Relaxed structures: SrMnCoAs2

Biaxial strain was applied to SrMnCoAs2 in the (001) plane. Positive strain is tensile. The atoms and the rest of the lattice relaxed, so that the only stress is the imposed one.

SrMnCoAs2 (I-4m2), -1.6% biaxial strain in the (001) plane, spin-polarized, relaxed in PBEsol (VASP):
{"group": "I-4m2", "cell": {"a": 3.831, "c": 12.186}, "sites": [["As", "4e", 0, 0, 0.3592], ["Co", "2c", 0, 0.5, 0.25], ["Mn", "2d", 0, 0.5, 0.75], ["Sr", "2a", 0, 0, 0]]}

SrMnCoAs2 (I-4m2), -0.8% biaxial strain in the (001) plane, spin-polarized, relaxed in PBEsol (VASP) (doubtful):
{"group": "I-4m2", "cell": {"a": 3.862, "c": 12.014}, "sites": [["As", "4e", 0, 0, 0.3584], ["Co", "2c", 0, 0.5, 0.25], ["Mn", "2d", 0, 0.5, 0.75], ["Sr", "2a", 0, 0, 0]]}

SrMnCoAs2 (I-4m2), +0.8% biaxial strain in the (001) plane, relaxed in PBEsol (VASP):
{"group": "I-4m2", "cell": {"a": 3.925, "c": 11.431}, "sites": [["As", "4e", 0, 0, 0.355], ["Co", "2c", 0, 0.5, 0.25], ["Mn", "2d", 0, 0.5, 0.75], ["Sr", "2a", 0, 0, 0]]}

SrMnCoAs2 (I-4m2), +1.6% biaxial strain in the (001) plane, relaxed in PBEsol (VASP):
{"group": "I-4m2", "cell": {"a": 3.956, "c": 11.285}, "sites": [["As", "4e", 0, 0, 0.3548], ["Co", "2c", 0, 0.5, 0.25], ["Mn", "2d", 0, 0.5, 0.75], ["Sr", "2a", 0, 0, 0]]}

SrMnCoAs2 (I-4m2), +1.6% biaxial strain in the (001) plane, other dimensions held, spin-polarized, relaxed in PBEsol (VASP) (doubtful):
{"group": "I-4m2", "cell": {"a": 3.956, "c": 11.798}, "sites": [["As", "4e", 0, 0, 0.3559], ["Co", "2c", 0, 0.5, 0.25], ["Mn", "2d", 0, 0.5, 0.75], ["Sr", "2a", 0, 0, 0]]}
